Triclinic Y4Hf3O12 from first principles

This crystal was built from Y4Zr3O12 (P-1) by replacing Zr by Hf.

VASP relaxed the cell in r2SCAN, with PBE PAW potentials (O, Y_sv, Hf_pv), a 520 eV cutoff, Gaussian smearing of 0.02 eV. That geometry also served for the hybrid HSE06 (Quantum ESPRESSO). A copy was also relaxed with PBEsol (VASP).

Computing times, on virtual CPUs of a shared Intel Xeon server
Method | k-points | One run
r2SCAN (VASP) | 4×4×4 | not given
PBEsol (VASP) | 4×4×4 | not given
r2SCAN-L (VASP) | 4×4×4 | not given
r2SCAN+rVV10 (VASP) | 4×4×4 | not given
r2SCANh (VASP) | 2×2×2 | not given
HSE06 (Quantum ESPRESSO) | 2×2×2 | 20 min on 16 CPUs
One run is the wall time to compute the 19-atom cell from scratch, at fixed geometry with those k-points, plus any analysis of its bands, orbitals and charges, which differs between methods.

The crystal is triclinic (P-1). Its primitive cell in fractional coordinates:
a, b, c = 6.28, 6.33, 6.541 Å; α, β, γ = 99.93°, 98.2°, 99.74°
O 0.0167 0.6797 0.8765
O 0.9833 0.3203 0.1235
O 0.08 0.9094 0.2994
O 0.92 0.0906 0.7006
O 0.1687 0.4287 0.574
O 0.8313 0.5713 0.426
O 0.3128 0.0659 0.9417
O 0.6872 0.9341 0.0583
O 0.4083 0.8092 0.5646
O 0.5917 0.1908 0.4354
O 0.4121 0.5838 0.1807
O 0.5879 0.4162 0.8193
Y 0.3022 0.1341 0.6098
Y 0.6978 0.8659 0.3902
Y 0.386 0.6994 0.8672
Y 0.614 0.3006 0.1328
Hf 0 0 0
Hf 0.152 0.6015 0.3329
Hf 0.848 0.3985 0.6671

At 0 K, the machine-learned potential SevenNet-l3i5+D3(BJ) finds no imaginary vibration at the zone centre.

Band gap (eV): r2SCAN gives 5.16, HSE06 gives 5.87, PBEsol gives 4.56
Formation energy (eV/atom): r2SCAN gives −3.970, PBEsol gives −3.725
Volume per atom (Å³): r2SCAN gives 13.08, PBEsol gives 12.88

In r2SCAN the gap is indirect; the valence edge is mainly O p; the conduction edge is mainly Hf d.